Crystal record: InSnPBr (R3m)

InSnPBr was derived from LuSnPBr (R3m; itself made from LuS by substitution) by replacing Lu by In.

Method
We optimised the atoms and lattice with plane-wave rVV10 in our DFT code, keeping the symmetry.

Computing times, on virtual CPUs of a shared Intel Xeon (Granite Rapids) server
Method | k-points | One run
rVV10 (our DFT code) | 10×10×10 | 83 s on 1 CPU
r2SCAN+rVV10 (our DFT code) | 10×10×10 | 1.8 min on 1 CPU
One run is the wall time to compute the 4-atom cell from scratch, at fixed geometry with those k-points, plus any analysis of its bands, orbitals and charges, which differs between methods.

The density of states is a broadened average over interpolated bands, and can be 20% or more from the value at the Fermi level itself. The formation energy's elemental references include the Br2 molecule and orthorhombic P. The Fermi velocity is from interpolated bands, which at times puts it 10 to 20% too low. The geometry comes from the rVV10 functional, which tends to make lattice constants too large, by up to about 3%.

Structure
The crystal is trigonal (R3m). Its primitive cell in extended XYZ format, in Å:
4
Lattice="0 -2.0589 -3.5661 0 -4.1178 0 -7.6216 2.0589 1.1887" pbc="T T T"
P -1.816 -4.118 -2.377
Br -5.603 0 0
Sn -0.434 0 0
In -3.58 -2.059 -1.189

Properties
Method | Formation energy (eV/atom) | Volume per atom (Å³) | Density of states at E_F (states/eV per atom) | Mean Fermi velocity (10⁵ m/s)
rVV10 | −0.391 | 27.98 | 0.46 | 4.9

It has no band gap in rVV10.

Stability
At 0 K, local-orbital optB88-vdW in the program CP2K finds no imaginary vibration at the zone centre.